Relaxed structures: YSi

The amount of Pt in YSi was varied, by putting it in place of one Y atom in cells of 32, 16 and 8 atoms. In each cell the atoms and the lattice relaxed.

YSi (Cmcm), relaxed in r2SCAN+SOC:
{"group": "Cmcm", "cell": {"a": 4.285, "b": 10.572, "c": 3.835}, "sites": [["Si", "4c", 0, 0.4246, 0.75], ["Y", "4c", 0, 0.1407, 0.75]]}

Pt substituting for Y in YSi (Cmcm), 6.25% Pt, relaxed in r2SCAN:
{"group": "Fmm2", "cell": {"a": 8.529, "b": 15.283, "c": 21.065}, "sites": [["Pt", "4a", 0, 0, 0.457], ["Si", "4a", 0, 0, 0.3459], ["Si", "4a", 0, 0, 0.8518], ["Si", "8b", 0.25, 0.25, 0.1007], ["Si", "8c", 0, 0.1251, 0.7758], ["Si", "8c", 0, 0.1265, 0.276], ["Si", "8c", 0, 0.2484, 0.8511], ["Si", "8d", 0.2482, 0, 0.1032], ["Si", "16e", 0.2441, 0.1228, 0.5269], ["Y", "4a", 0, 0, 0.9933], ["Y", "8b", 0.25, 0.25, 0.2423], ["Y", "8c", 0, 0.1225, 0.6309], ["Y", "8c", 0, 0.1242, 0.1345], ["Y", "8c", 0, 0.2476, 0.993], ["Y", "8d", 0.2481, 0, 0.7437], ["Y", "16e", 0.2442, 0.1229, 0.3856]]}

Pt substituting for Y in YSi (Cmcm), 6.25% Pt, relaxed in PBEsol:
{"group": "Fmm2", "cell": {"a": 8.398, "b": 15.139, "c": 20.81}, "sites": [["Pt", "4a", 0, 0, 0.4681], ["Si", "4a", 0, 0, 0.3514], ["Si", "4a", 0, 0, 0.8511], ["Si", "8b", 0.25, 0.25, 0.0999], ["Si", "8c", 0, 0.125, 0.7747], ["Si", "8c", 0, 0.1257, 0.2764], ["Si", "8c", 0, 0.2485, 0.8507], ["Si", "8d", 0.2482, 0, 0.1038], ["Si", "16e", 0.2402, 0.121, 0.5252], ["Y", "4a", 0, 0, 0.9923], ["Y", "8b", 0.25, 0.25, 0.2419], ["Y", "8c", 0, 0.1227, 0.6306], ["Y", "8c", 0, 0.124, 0.134], ["Y", "8c", 0, 0.2462, 0.9923], ["Y", "8d", 0.2491, 0, 0.7439], ["Y", "16e", 0.2453, 0.1237, 0.3849]]}

Pt substituting for Y in YSi (Cmcm), 6.25% Pt, relaxed in r2SCAN+SOC:
{"group": "Fmm2", "cell": {"a": 8.524, "b": 15.281, "c": 21.062}, "sites": [["Pt", "4a", 0, 0, 0.4577], ["Si", "4a", 0, 0, 0.3462], ["Si", "4a", 0, 0, 0.8517], ["Si", "8b", 0.25, 0.25, 0.1006], ["Si", "8c", 0, 0.1251, 0.7757], ["Si", "8c", 0, 0.1265, 0.2761], ["Si", "8c", 0, 0.2484, 0.851], ["Si", "8d", 0.2483, 0, 0.1033], ["Si", "16e", 0.2438, 0.1226, 0.5268], ["Y", "4a", 0, 0, 0.9932], ["Y", "8b", 0.25, 0.25, 0.2422], ["Y", "8c", 0, 0.1225, 0.6308], ["Y", "8c", 0, 0.1242, 0.1345], ["Y", "8c", 0, 0.2475, 0.993], ["Y", "8d", 0.2481, 0, 0.7437], ["Y", "16e", 0.2441, 0.1229, 0.3856]]}

Pt substituting for Y in YSi (Cmcm), 6.25% Pt, relaxed in HISS:
{"group": "Fmm2", "cell": {"a": 8.512, "b": 15.185, "c": 20.969}, "sites": [["Pt", "4a", 0, 0, 0.0412], ["Si", "4a", 0, 0, 0.1528], ["Si", "4a", 0, 0, 0.6483], ["Si", "8b", 0.25, 0.25, 0.3993], ["Si", "8c", 0, 0.125, 0.7243], ["Si", "8c", 0, 0.1262, 0.2236], ["Si", "8c", 0, 0.2486, 0.6492], ["Si", "8d", 0.2482, 0, 0.397], ["Si", "16e", 0.244, 0.1228, 0.9732], ["Y", "4a", 0, 0, 0.5068], ["Y", "8b", 0.25, 0.25, 0.2578], ["Y", "8c", 0, 0.1224, 0.8695], ["Y", "8c", 0, 0.1239, 0.3655], ["Y", "8c", 0, 0.2473, 0.507], ["Y", "8d", 0.2482, 0, 0.7563], ["Y", "16e", 0.2448, 0.1233, 0.1148]]}

Pt substituting for Y in YSi (Cmcm), 6.25% Pt, relaxed in HSE06:
{"group": "Fmm2", "cell": {"a": 8.505, "b": 15.222, "c": 20.995}, "sites": [["Pt", "4a", 0, 0, 0.4606], ["Si", "4a", 0, 0, 0.3481], ["Si", "4a", 0, 0, 0.8517], ["Si", "8b", 0.25, 0.25, 0.1007], ["Si", "8c", 0, 0.125, 0.7753], ["Si", "8c", 0, 0.1262, 0.2762], ["Si", "8c", 0, 0.2485, 0.851], ["Si", "8d", 0.2482, 0, 0.1034], ["Si", "16e", 0.2432, 0.1224, 0.5264], ["Y", "4a", 0, 0, 0.993], ["Y", "8b", 0.25, 0.25, 0.2421], ["Y", "8c", 0, 0.1224, 0.6305], ["Y", "8c", 0, 0.1239, 0.1344], ["Y", "8c", 0, 0.247, 0.9929], ["Y", "8d", 0.2483, 0, 0.7438], ["Y", "16e", 0.2448, 0.1233, 0.3852]]}

Pt substituting for Y in YSi (Cmcm), 12.5% Pt, relaxed in r2SCAN:
16
Lattice="2.1513 -5.1158 3.6781 2.1443 5.3162 3.9617 -8.5906 0.0062 -0.0004" pbc="T T T"
Si -6.486 -0.763 0.923
Si -2.129 -0.79 0.872
Y -0.013 -1.42 2.847
Y -4.305 -1.346 2.845
Si -6.429 0.794 2.821
Si -2.184 0.785 2.806
Y -6.426 3.816 2.937
Y -2.232 3.721 2.979
Y -2.16 -3.682 4.52
Y 2.142 -3.631 4.674
Si -2.142 -0.722 4.73
Si 2.103 -0.684 4.777
Y -0.01 1.56 4.753
Pt -4.273 2.165 5.714
Si -2.23 0.959 6.565
Si 2.225 0.956 6.563

Pt substituting for Y in YSi (Cmcm), 12.5% Pt, relaxed in PBEsol:
16
Lattice="2.1175 -5.0715 3.6445 2.1111 5.2659 3.919 -8.4614 0.0056 0.0022" pbc="T T T"
Si -6.387 -0.758 0.916
Si -2.097 -0.779 0.874
Y -0.009 -1.407 2.823
Y -4.245 -1.343 2.821
Si -6.322 0.797 2.812
Si -2.162 0.791 2.792
Y -6.325 3.769 2.919
Y -2.198 3.695 2.955
Y -2.128 -3.644 4.483
Y 2.107 -3.605 4.631
Si -2.112 -0.723 4.687
Si 2.07 -0.702 4.734
Y -0.008 1.552 4.703
Pt -4.221 2.11 5.58
Si -2.2 0.957 6.501
Si 2.187 0.952 6.502

Pt substituting for Y in YSi (Cmcm), 12.5% Pt, relaxed in r2SCAN+SOC:
16
Lattice="2.1508 -5.1128 3.6754 2.1437 5.3172 3.9644 -8.5883 0.0062 -0.0004" pbc="T T T"
Si -6.484 -0.765 0.925
Si -2.127 -0.788 0.872
Y -0.012 -1.418 2.847
Y -4.305 -1.345 2.844
Si -6.427 0.795 2.821
Si -2.184 0.786 2.806
Y -6.424 3.817 2.939
Y -2.233 3.721 2.982
Y -2.16 -3.679 4.517
Y 2.142 -3.628 4.672
Si -2.142 -0.72 4.73
Si 2.103 -0.682 4.778
Y -0.009 1.562 4.752
Pt -4.273 2.166 5.716
Si -2.231 0.964 6.563
Si 2.226 0.961 6.562

Pt substituting for Y in YSi (Cmcm), 12.5% Pt, relaxed in HISS:
16
Lattice="2.1452 -5.098 3.6577 2.1408 5.2941 3.9331 -8.5696 0.004 -0.0014" pbc="T T T"
Si -6.471 -0.76 0.921
Si -2.122 -0.786 0.866
Y -0.013 -1.416 2.831
Y -4.295 -1.341 2.827
Si -6.413 0.782 2.802
Si -2.181 0.776 2.786
Y -6.411 3.802 2.913
Y -2.225 3.709 2.953
Y -2.157 -3.669 4.492
Y 2.137 -3.62 4.653
Si -2.136 -0.72 4.698
Si 2.095 -0.687 4.747
Y -0.01 1.555 4.724
Pt -4.255 2.138 5.652
Si -2.223 0.949 6.533
Si 2.223 0.951 6.524

Pt substituting for Y in YSi (Cmcm), 12.5% Pt, relaxed in HSE06:
16
Lattice="2.1439 -5.1073 3.6661 2.1386 5.3025 3.9409 -8.5647 0.0048 -0.0003" pbc="T T T"
Si -6.467 -0.763 0.921
Si -2.121 -0.791 0.87
Y -0.012 -1.418 2.838
Y -4.293 -1.344 2.835
Si -6.407 0.79 2.814
Si -2.182 0.784 2.795
Y -6.405 3.806 2.923
Y -2.226 3.715 2.962
Y -2.155 -3.674 4.505
Y 2.135 -3.628 4.662
Si -2.135 -0.726 4.71
Y -0.009 1.558 4.733
Si 2.094 -0.695 4.758
Pt -4.259 2.138 5.655
Si -2.222 0.957 6.543
Si 2.218 0.954 6.539

Pt substituting for Y in YSi (Cmcm), 25% Pt, relaxed in r2SCAN:
8
Lattice="2.266 -5.1524 -0.3632 4.4088 0.2168 3.7634 -4.4272 0.3088 3.7894" pbc="T T T"
Pt 2.196 -3.129 1.547
Si 4.3 -4.266 2.148
Si 0.148 -4.31 2.204
Y -0.045 -1.303 2.693
Y 2.257 -3.459 4.358
Si 2.224 -0.531 4.503
Si -2.084 -0.508 4.653
Y 0.185 -1.126 6.53

Pt substituting for Y in YSi (Cmcm), 25% Pt, relaxed in PBEsol:
8
Lattice="2.2229 -5.0987 -0.3324 4.328 0.1953 3.7347 -4.3434 0.285 3.7569" pbc="T T T"
Pt 2.178 -3.149 1.474
Si 0.143 -4.254 2.244
Si 4.255 -4.228 2.187
Y -0.046 -1.318 2.687
Y 2.224 -3.438 4.325
Si 2.169 -0.55 4.49
Si -2.061 -0.544 4.616
Y 0.157 -1.115 6.493

Pt substituting for Y in YSi (Cmcm), 25% Pt, relaxed in r2SCAN+SOC:
8
Lattice="2.2737 -5.1551 -0.3781 4.4149 0.2243 3.7568 -4.4352 0.3234 3.7846" pbc="T T T"
Pt 2.188 -3.122 1.537
Si 4.293 -4.256 2.116
Si 0.152 -4.307 2.184
Y -0.046 -1.294 2.689
Y 2.263 -3.448 4.344
Si 2.23 -0.518 4.488
Si -2.076 -0.492 4.653
Y 0.2 -1.119 6.52

Pt substituting for Y in YSi (Cmcm), 25% Pt, relaxed in HISS:
8
Lattice="2.3395 -5.1812 -0.4339 4.4665 0.2381 3.6772 -4.497 0.4004 3.713" pbc="T T T"
Pt 2.126 -3.107 1.439
Si 4.251 -4.218 1.901
Si 0.155 -4.332 2.11
Y -0.063 -1.246 2.66
Y 2.315 -3.405 4.248
Si 2.321 -0.449 4.327
Si -2.015 -0.42 4.633
Y 0.341 -1.123 6.385

Pt substituting for Y in YSi (Cmcm), 25% Pt, relaxed in HSE06:
8
Lattice="2.321 -5.1705 -0.3999 4.4432 0.2166 3.7018 -4.4754 0.3664 3.7401" pbc="T T T"
Pt 2.14 -3.134 1.466
Si 4.273 -4.232 1.987
Si 0.146 -4.324 2.167
Y -0.057 -1.271 2.677
Y 2.304 -3.43 4.286
Si 2.288 -0.489 4.387
Si -2.033 -0.465 4.645
Y 0.289 -1.132 6.432
